Tetragonal CeYCu4Si2Ge2 from first principles

CeYCu4Si2Ge2 was built from CeCu2SiGe (I4mm; itself made from CeCu2Si2 by substitution) by making a 1 + 1 superlattice of Ce and Y (100) planes.

How was it computed?
We optimised the atoms and lattice with plane-wave PBE in VASP, keeping the symmetry. We then ran r2SCAN (GPAW) on the result. For comparison we relaxed it with the machine-learned potential SevenNet-l3i5.

Computing times, on virtual CPUs of a shared server
Method | k-points | One run
PBE (VASP) | 8×8×3 | not given
PBEsol (GPAW) | 8×8×3 | 1.9 min on 8 CPUs
r2SCAN (GPAW) | 8×8×3 | 6.5 min on 8 CPUs
SevenNet-l3i5 | n/a | under 1 s on 1 CPU
One run is the wall time to compute the 10-atom cell from scratch, at fixed geometry with those k-points, plus any analysis of its bands, orbitals and charges, which differs between methods.

The spins were started parallel, and another order may lie lower.

Where are the atoms?
The crystal is tetragonal (P4mm). Its primitive cell in JSON:
{"lattice_angstrom": [[0.0, 4.0713, 0.0], [0.0, 0.0, 4.0713], [10.1025, 0.0, 0.0]], "species": ["Si", "Si", "Cu", "Cu", "Cu", "Cu", "Ge", "Ge", "Y", "Ce"], "fractional": [[0.0, 0.0, 0.3765], [0.5, 0.5, 0.8771], [0.5, 0.0, 0.7569], [0.0, 0.5, 0.2517], [0.5, 0.0, 0.2517], [0.0, 0.5, 0.7569], [0.0, 0.0, 0.6168], [0.5, 0.5, 0.1164], [0.0, 0.0, 0.9981], [0.5, 0.5, 0.4979]]}

What is known of its stability?
At 0 K, SevenNet-l3i5 finds no imaginary vibration in a supercell of 40 atoms.

What does the calculation predict?
Property | PBE | SevenNet-l3i5 | r2SCAN
Formation energy (eV/atom) | −0.542 | −0.551 | n/a
Spin moment per atom (μB) | 0.04 | n/a | 0.05
Volume per atom (Å³) | 16.75 | 16.67 | n/a
Bulk modulus (GPa) | n/a | 107 | n/a

It has no band gap in PBE, and the states at the Fermi level are mainly Ce f. Local-orbital PBE in the program CP2K has no result, as it failed a test of convergence.